Relaxed structures: HfPdSi

In HfPdSi, one Si atom in 12 (next to 4 Hf and 5 Pd) was replaced by Ga or In. All runs used one cell of 36 atoms, in which the atoms and the lattice relaxed.

HfPdSi (P21/m), relaxed in BEEF-vdW (VASP):
{"group": "P2_1/m", "cell": {"a": 6.626, "b": 3.912, "c": 11.367, "beta": 90.08}, "sites": [["Hf", "2e", 0.0252, 0.25, 0.2087], ["Hf", "2e", 0.3446, 0.75, 0.5792], ["Hf", "2e", 0.4696, 0.75, 0.8794], ["Pd", "2e", 0.0069, 0.25, 0.5913], ["Pd", "2e", 0.1458, 0.25, 0.959], ["Pd", "2e", 0.3694, 0.75, 0.295], ["Si", "2e", 0.2443, 0.25, 0.4156], ["Si", "2e", 0.2447, 0.75, 0.0851], ["Si", "2e", 0.2661, 0.25, 0.7501]]}

HfPdSi (P21/m), relaxed in HSE06 (our DFT code):
{"group": "P2_1/m", "cell": {"a": 6.576, "b": 3.901, "c": 11.271, "beta": 90.01}, "sites": [["Hf", "2e", 0.0228, 0.25, 0.2081], ["Hf", "2e", 0.3444, 0.75, 0.5785], ["Hf", "2e", 0.4717, 0.75, 0.8787], ["Pd", "2e", 0.0069, 0.25, 0.5914], ["Pd", "2e", 0.1447, 0.25, 0.9589], ["Pd", "2e", 0.3674, 0.75, 0.2939], ["Si", "2e", 0.2423, 0.25, 0.4148], ["Si", "2e", 0.2427, 0.75, 0.0836], ["Si", "2e", 0.2678, 0.25, 0.7498]]}

Ga substituting for Si (next to 4 Hf and 5 Pd) in HfPdSi (P21/m), 1 in 12, relaxed in r2SCAN (our DFT code):
36
Lattice="-6.5871 3.8979 0.0013 6.5871 3.8979 -0.0013 0.014 -3.8979 -11.2922" pbc="T T T"
Pd -0.942 -2.924 -10.827
Pd -0.942 0.975 -10.827
Si -4.977 0.971 -10.346
Si 1.611 0.978 -10.348
Hf -3.085 -0.974 -9.943
Hf 3.486 -0.974 -9.919
Hf 0.152 -0.974 -8.94
Hf 0.159 2.923 -8.945
Si -1.759 0.974 -8.47
Si 4.828 0.975 -8.471
Pd -4.158 0.927 -7.994
Pd 2.429 1.022 -7.995
Pd -0.049 0.996 -6.681
Pd -0.049 4.851 -6.681
Ga 1.635 -0.974 -6.603
Si 1.6 2.923 -6.599
Hf -2.242 2.923 -6.529
Hf 4.329 2.923 -6.535
Hf -4.305 0.967 -4.752
Hf 2.282 0.982 -4.753
Si -1.583 0.972 -4.685
Si -1.583 4.875 -4.685
Pd 0.024 -0.974 -4.589
Pd 0.052 2.923 -4.605
Pd -2.406 2.923 -3.317
Pd 4.161 2.923 -3.31
Si -4.819 2.923 -2.833
Si 1.761 2.923 -2.82
Hf -0.147 0.97 -2.35
Hf -0.147 4.876 -2.35
Hf -3.479 4.869 -1.364
Hf 3.108 4.875 -1.365
Si -1.591 2.923 -0.953
Si 4.988 2.923 -0.942
Pd 0.956 2.923 -0.462
Pd 0.956 6.821 -0.471

Ga substituting for Si (next to 4 Hf and 5 Pd) in HfPdSi (P21/m), 1 in 12, relaxed in PBEsol (our DFT code):
36
Lattice="-6.5506 3.8761 0.0042 6.5506 3.8761 -0.0042 0.0189 -3.8761 -11.2295" pbc="T T T"
Pd -0.933 -2.907 -10.774
Pd -0.933 0.969 -10.774
Si -4.948 0.966 -10.282
Si 1.603 0.972 -10.286
Hf -3.06 -0.969 -9.889
Hf 3.475 -0.969 -9.868
Hf 0.154 -0.969 -8.886
Hf 0.16 2.907 -8.894
Si -1.746 0.968 -8.424
Si 4.805 0.97 -8.428
Pd -4.136 0.922 -7.942
Pd 2.415 1.016 -7.946
Ga 1.63 -0.969 -6.563
Pd -0.044 0.989 -6.64
Si 1.59 2.907 -6.561
Pd -0.044 4.825 -6.64
Hf -2.227 2.907 -6.496
Hf 4.305 2.907 -6.504
Hf -4.279 0.96 -4.721
Si -1.571 0.966 -4.659
Hf 2.271 0.978 -4.725
Si -1.571 4.848 -4.659
Pd 0.025 -0.969 -4.568
Pd 0.051 2.907 -4.583
Pd -2.388 2.907 -3.303
Pd 4.144 2.907 -3.299
Si -4.79 2.907 -2.813
Si 1.754 2.907 -2.803
Hf -0.143 0.965 -2.339
Hf -0.143 4.849 -2.339
Hf -3.463 4.842 -1.353
Hf 3.088 4.849 -1.357
Si -1.578 2.907 -0.953
Si 4.964 2.907 -0.945
Pd 0.953 2.907 -0.453
Pd 0.953 6.783 -0.461

Ga substituting for Si (next to 4 Hf and 5 Pd) in HfPdSi (P21/m), 1 in 12, relaxed in BEEF-vdW (VASP):
36
Lattice="-6.6408 3.9108 0.0028 6.6408 3.9108 -0.0028 0.0168 -3.9108 -11.3967" pbc="T T T"
Pd -0.953 -2.935 -10.931
Pd -0.953 0.979 -10.931
Si -5 0.974 -10.428
Si 1.64 0.982 -10.431
Hf -3.093 -0.978 -10.04
Hf 3.53 -0.978 -10.015
Hf 0.165 -0.978 -9.027
Hf 0.178 2.933 -9.024
Si -1.759 0.978 -8.553
Si 4.882 0.978 -8.556
Pd -4.174 0.925 -8.059
Pd 2.467 1.031 -8.062
Ga 1.661 -0.978 -6.657
Pd -0.045 1 -6.743
Pd -0.045 4.866 -6.743
Hf -2.253 2.933 -6.597
Si 1.627 2.933 -6.649
Hf 4.368 2.933 -6.605
Hf -4.34 0.966 -4.78
Hf 2.3 0.99 -4.783
Si -1.609 0.975 -4.736
Si -1.609 4.891 -4.736
Pd 0.023 -0.978 -4.63
Pd 0.05 2.933 -4.645
Pd -2.44 2.933 -3.355
Pd 4.181 2.933 -3.349
Si -4.869 2.933 -2.854
Si 1.764 2.933 -2.84
Hf -0.163 0.973 -2.376
Hf -0.163 4.893 -2.376
Hf -3.521 4.885 -1.372
Hf 3.12 4.892 -1.375
Si -1.617 2.933 -0.977
Si 5.013 2.933 -0.967
Pd 0.969 2.933 -0.464
Pd 0.969 6.844 -0.474

Ga substituting for Si (next to 4 Hf and 5 Pd) in HfPdSi (P21/m), 1 in 12, relaxed in HSE06 (our DFT code):
36
Lattice="-6.5911 3.9021 -0.0015 6.5911 3.9021 0.0015 0.0093 -3.9021 -11.2906" pbc="T T T"
Pd -0.946 -2.927 -10.829
Pd -0.946 0.976 -10.829
Si -4.982 0.971 -10.349
Si 1.609 0.98 -10.348
Hf -3.092 -0.976 -9.938
Hf 3.482 -0.976 -9.911
Hf 0.142 -0.976 -8.946
Hf 0.153 2.927 -8.948
Si -1.765 0.976 -8.469
Si 4.826 0.975 -8.468
Pd -4.165 0.925 -7.998
Pd 2.426 1.026 -7.996
Pd -0.05 1 -6.681
Pd -0.05 4.853 -6.681
Ga 1.628 -0.976 -6.606
Si 1.599 2.927 -6.599
Hf -2.245 2.927 -6.524
Hf 4.33 2.927 -6.531
Hf -4.31 0.967 -4.755
Hf 2.281 0.984 -4.754
Si -1.584 0.972 -4.684
Si -1.584 4.881 -4.684
Pd 0.019 -0.976 -4.586
Pd 0.048 2.927 -4.603
Pd -2.407 2.927 -3.313
Pd 4.162 2.927 -3.304
Si -4.822 2.927 -2.834
Si 1.761 2.927 -2.819
Hf -0.144 0.971 -2.346
Hf -0.144 4.882 -2.346
Hf -3.48 4.874 -1.369
Hf 3.111 4.881 -1.368
Si -1.593 2.927 -0.95
Si 4.989 2.927 -0.936
Pd 0.955 2.927 -0.459
Pd 0.955 6.829 -0.468

In substituting for Si (next to 4 Hf and 5 Pd) in HfPdSi (P21/m), 1 in 12, relaxed in r2SCAN (our DFT code):
36
Lattice="-6.6106 3.9171 0.0023 6.6106 3.9171 -0.0023 0.0159 -3.9171 -11.3484" pbc="T T T"
Pd -0.949 -2.944 -10.891
Pd -0.949 0.985 -10.891
Si -4.993 0.971 -10.414
Si 1.618 0.987 -10.416
Hf -3.087 -0.979 -10.021
Hf 3.488 -0.979 -9.964
Hf 0.105 -0.979 -9.057
Hf 0.163 2.938 -9.01
Si -1.765 0.979 -8.524
Si 4.845 0.979 -8.526
Pd -4.16 0.847 -8.081
Pd 2.45 1.112 -8.083
In 1.658 -0.979 -6.665
Pd -0.073 1.049 -6.717
Pd -0.073 4.827 -6.717
Hf -2.163 2.938 -6.552
Si 1.604 2.938 -6.615
Hf 4.354 2.938 -6.569
Si -1.588 0.97 -4.692
Hf 2.302 1.041 -4.719
Hf 2.302 4.835 -4.719
Si -1.588 4.905 -4.692
Pd -0.002 -0.979 -4.568
Pd 0.055 2.938 -4.603
Pd -2.411 2.938 -3.329
Pd 4.169 2.938 -3.298
Si -4.831 2.938 -2.85
Si 1.76 2.938 -2.798
Hf -0.148 0.969 -2.353
Hf -0.148 4.907 -2.353
Hf -3.489 4.886 -1.367
Hf 3.122 4.906 -1.369
Si -1.591 2.938 -0.968
Si 4.998 2.938 -0.937
Pd 0.953 2.938 -0.463
Pd 0.961 6.855 -0.481

In substituting for Si (next to 4 Hf and 5 Pd) in HfPdSi (P21/m), 1 in 12, relaxed in PBEsol (our DFT code):
36
Lattice="-6.5734 3.8949 0.0064 6.5734 3.8949 -0.0064 0.0227 -3.8949 -11.2838" pbc="T T T"
Pd -0.938 -2.926 -10.835
Pd -0.938 0.979 -10.835
Si 1.611 0.981 -10.354
Si -4.962 0.966 -10.348
Hf -3.058 -0.974 -9.966
Hf 3.479 -0.974 -9.911
Hf 0.113 -0.974 -8.995
Hf 0.165 2.921 -8.956
Si -1.75 0.972 -8.476
Si 4.823 0.976 -8.483
Pd -4.137 0.841 -8.027
Pd 2.437 1.106 -8.034
Pd -0.065 1.039 -6.674
Pd -0.065 4.803 -6.674
In 1.661 -0.974 -6.622
Si 1.594 2.921 -6.576
Hf -2.146 2.921 -6.522
Hf 4.33 2.921 -6.536
Si -1.577 0.966 -4.666
Hf 2.29 1.035 -4.692
Hf 2.29 4.807 -4.692
Si -1.577 4.877 -4.666
Pd 0.054 2.921 -4.58
Pd -0.001 -0.974 -4.548
Pd -2.393 2.921 -3.316
Pd 4.152 2.921 -3.288
Si -4.803 2.921 -2.829
Si 1.753 2.921 -2.78
Hf -0.144 0.964 -2.342
Hf -0.144 4.879 -2.342
Hf -3.473 4.858 -1.356
Hf 3.101 4.879 -1.362
Si -1.578 2.921 -0.968
Si 4.973 2.921 -0.94
Pd 0.95 2.921 -0.452
Pd 0.957 6.816 -0.471

In substituting for Si (next to 4 Hf and 5 Pd) in HfPdSi (P21/m), 1 in 12, relaxed in BEEF-vdW (VASP):
36
Lattice="-6.668 3.9265 0.0041 6.668 3.9265 -0.0041 0.019 -3.9265 -11.4608" pbc="T T T"
Pd -0.96 -2.954 -11.003
Pd -0.96 0.99 -11.003
Si -5.019 0.974 -10.504
Si 1.649 0.99 -10.508
Hf -3.092 -0.982 -10.131
Hf 3.533 -0.982 -10.066
Hf 0.12 -0.982 -9.151
Hf 0.181 2.945 -9.095
Si -1.764 0.981 -8.613
Si 4.904 0.983 -8.617
Pd -4.177 0.833 -8.153
Pd 2.491 1.13 -8.158
Pd -0.068 1.052 -6.784
Pd -0.068 4.838 -6.784
In 1.69 -0.982 -6.73
Si 1.631 2.945 -6.662
Hf -2.172 2.945 -6.629
Hf 4.397 2.945 -6.641
Si -1.616 0.973 -4.747
Hf 2.32 1.045 -4.748
Hf 2.32 4.844 -4.748
Si -1.616 4.916 -4.747
Pd -0.002 -0.982 -4.615
Pd 0.051 2.945 -4.643
Pd -2.45 2.945 -3.371
Pd 4.193 2.945 -3.338
Si -4.886 2.945 -2.871
Si 1.764 2.945 -2.819
Hf -0.166 0.971 -2.38
Hf -0.166 4.919 -2.38
Hf -3.533 4.897 -1.375
Hf 3.135 4.919 -1.379
Si -1.618 2.945 -0.995
Si 5.024 2.945 -0.962
Pd 0.967 2.945 -0.466
Pd 0.974 6.871 -0.483
